Cs2AuBr (R-3m)

Cs2AuBr was built from Cs2AuCl (R-3m) by replacing Cl by Br.

VASP relaxed the cell in HSE06, with PBE PAW potentials (Br, Cs_sv, Au), a 450 eV cutoff, Gaussian smearing of 0.02 eV, 25% exact exchange screened at 0.2 1/Å, and energies, forces and stresses corrected to twice the k-points along each axis by r2SCAN's change. That geometry also served for LDA+SOC (GPAW). A copy was also relaxed with r2SCAN (VASP) and the machine-learned potential SevenNet-0.

Computing times, on virtual CPUs of a shared Intel Xeon server
Method | k-points | One run
HSE06 (VASP) | 4×4×4 | not given
r2SCAN (VASP) | 7×7×7 | not given
LDA+SOC (GPAW) | 7×7×7 | 9 min on 2 CPUs
r2SCAN+D3(BJ) (GPAW) | 7×7×7 | 9.5 min on 4 CPUs
B1WC (VASP) | 4×4×4 | not given
SevenNet-0 | n/a | under 1 s on 1 CPU
One run is the wall time to compute the 4-atom cell from scratch, at fixed geometry with those k-points, plus any analysis of its bands, orbitals and charges, which differs between methods. Semilocal runs correct the energies, forces and stresses of HSE06 (VASP) for a coarse k-mesh, and a single run's time leaves them out.

The formation energy's elemental references include the Br2 molecule.

data_Cs2AuBr
_symmetry_space_group_name_H-M 'R-3m'
_symmetry_Int_Tables_number 166
_cell_length_a 5.228
_cell_length_b 5.228
_cell_length_c 25.775
_cell_angle_alpha 90
_cell_angle_beta 90
_cell_angle_gamma 120
loop_
_atom_site_label
_atom_site_fract_x
_atom_site_fract_y
_atom_site_fract_z
Br1 0 0 0.5
Cs1 0 0 0.2484
Au1 0 0 0

Band gap (eV): HSE06 gives 3.41, r2SCAN gives 3.28, LDA+SOC gives 2.69
Formation energy (eV/atom): HSE06 gives −1.111, r2SCAN gives −1.212, SevenNet-0 gives −1.121
Volume per atom (Å³): HSE06 gives 50.83, r2SCAN gives 48.74, SevenNet-0 gives 51.43
Bulk modulus (GPa): SevenNet-0 gives 9
Harmonic-mean electron mass (m_e): r2SCAN gives 0.440
Shear modulus (GPa): SevenNet-0 gives 2

In HSE06 the gap is indirect; the conduction edge is mainly Au p and Cs s.

At 0 K, PBEsol in the program Quantum ESPRESSO finds no imaginary vibration at the zone centre.